Relaxed structures: NbNiSi2

Films of NbNiSi2 with (100) faces were cut to different thicknesses. Each has the bulk's composition, and bare surfaces. Indices refer to the conventional cell of the ordered crystal (P4/nmm). The in-plane lattice was held at the bulk's, and all atoms relaxed.

The (100) surface of NbNiSi2 (P4/nmm), 3.5 Å film, spin-polarized, relaxed in PBEsol (our DFT code):
8
Lattice="3.5483 0 0 0 8.5966 0 0 0 14.7741" pbc="T T F"
Si 1.774 7.479 6.206
Ni 0 0.15 6.482
Si 0 4.122 6.613
Nb 1.774 2.157 7.009
Nb 0 6.44 7.766
Si 1.774 4.475 8.162
Ni 1.774 8.446 8.292
Si 0 1.118 8.568

The (100) surface of NbNiSi2 (P4/nmm), 3.5 Å film, spin-polarized, relaxed in r2SCAN (VASP):
8
Lattice="3.5563 0 0 0 8.6754 0 0 0 14.7741" pbc="T T F"
Si 1.778 7.624 6.164
Ni 0 0.181 6.48
Si 0 4.138 6.625
Nb 1.778 2.179 7.082
Nb 0 6.496 7.692
Si 1.778 4.538 8.149
Ni 1.778 8.494 8.294
Si 0 1.052 8.61

The (100) surface of NbNiSi2 (P4/nmm), 5.3 Å film, spin-polarized, relaxed in PBEsol (our DFT code):
12
Lattice="3.5483 0 0 0 8.5966 0 0 0 16.5482" pbc="T T F"
Si 1.774 7.22 6.445
Ni 0 8.58 6.524
Si 0 4.231 6.564
Nb 1.774 2.284 6.66
Si 0 1.472 8.274
Si 1.774 4.323 8.274
Nb 0 6.324 8.274
Ni 1.774 8.59 8.274
Nb 1.774 2.284 9.888
Si 0 4.231 9.984
Ni 0 8.58 10.025
Si 1.774 7.22 10.104

The (100) surface of NbNiSi2 (P4/nmm), 5.3 Å film, spin-polarized, relaxed in r2SCAN (VASP):
12
Lattice="3.5563 0 0 0 8.6754 0 0 0 16.5482" pbc="T T F"
Si 1.778 7.328 6.45
Ni 0 8.654 6.524
Si 0 4.246 6.573
Nb 1.778 2.314 6.658
Ni 1.778 0.007 8.274
Si 0 1.47 8.274
Si 1.778 4.35 8.274
Nb 0 6.352 8.274
Nb 1.778 2.314 9.891
Si 0 4.246 9.975
Ni 0 8.654 10.024
Si 1.778 7.328 10.098

The (100) surface of NbNiSi2 (P4/nmm), 7.1 Å film, spin-polarized, relaxed in PBEsol (our DFT code):
16
Lattice="3.5483 0 0 0 8.5966 0 0 0 18.3223" pbc="T T F"
Si 1.774 7.339 6.42
Ni 0 0.04 6.545
Si 0 4.168 6.558
Nb 1.774 2.218 6.698
Nb 0 6.283 8.145
Si 1.774 4.279 8.245
Ni 1.774 0.016 8.286
Si 0 1.512 8.361
Si 1.774 7.085 9.961
Ni 0 8.58 10.036
Si 0 4.317 10.077
Nb 1.774 2.313 10.177
Nb 0 6.378 11.625
Si 1.774 4.429 11.764
Ni 1.774 8.556 11.777
Si 0 1.257 11.903

The (100) surface of NbNiSi2 (P4/nmm), 7.1 Å film, spin-polarized, relaxed in r2SCAN (VASP):
16
Lattice="3.5563 0 0 0 8.6754 0 0 0 18.3223" pbc="T T F"
Si 1.778 7.443 6.413
Ni 0 0.044 6.541
Si 0 4.193 6.563
Nb 1.778 2.243 6.701
Nb 0 6.326 8.13
Si 1.778 4.315 8.24
Ni 1.778 0.02 8.287
Si 0 1.504 8.363
Si 1.778 7.171 9.959
Ni 0 8.655 10.035
Si 0 4.361 10.083
Nb 1.778 2.349 10.192
Nb 0 6.432 11.621
Si 1.778 4.482 11.759
Ni 1.778 8.631 11.781
Si 0 1.232 11.909

The (100) surface of NbNiSi2 (P4/nmm), 8.9 Å film, spin-polarized, relaxed in PBEsol (our DFT code):
20
Lattice="3.5483 0 0 0 8.5966 0 0 0 20.0964" pbc="T T F"
Si 1.774 7.281 6.453
Ni 0 8.586 6.538
Si 0 4.188 6.558
Nb 1.774 2.251 6.651
Si 1.774 4.294 8.238
Nb 0 6.29 8.225
Ni 1.774 0.008 8.295
Si 0 1.48 8.299
Ni 0 0.004 10.048
Nb 1.774 2.343 10.048
Si 0 4.309 10.048
Si 1.774 7.122 10.048
Ni 1.774 0.008 11.801
Si 0 1.48 11.797
Si 1.774 4.294 11.858
Nb 0 6.29 11.871
Nb 1.774 2.251 13.446
Si 0 4.188 13.539
Si 1.774 7.281 13.643
Ni 0 8.586 13.558

The (100) surface of NbNiSi2 (P4/nmm), 8.9 Å film, spin-polarized, relaxed in r2SCAN (VASP) (doubtful):
20
Lattice="3.5563 0 0 0 8.6754 0 0 0 20.0964" pbc="T T F"
Ni 0 0.001 6.525
Si 1.778 7.379 6.466
Si 0 4.216 6.553
Nb 1.778 2.285 6.656
Si 1.778 4.332 8.227
Nb 0 6.329 8.21
Ni 1.778 0.007 8.313
Si 0 1.472 8.297
Nb 1.778 2.366 10.048
Si 0 4.35 10.048
Si 1.778 7.183 10.048
Ni 0 8.673 10.048
Ni 1.778 0.007 11.784
Si 0 1.472 11.799
Si 1.778 4.332 11.869
Nb 0 6.329 11.886
Nb 1.778 2.285 13.44
Si 0 4.216 13.544
Ni 0 0.001 13.572
Si 1.778 7.379 13.63
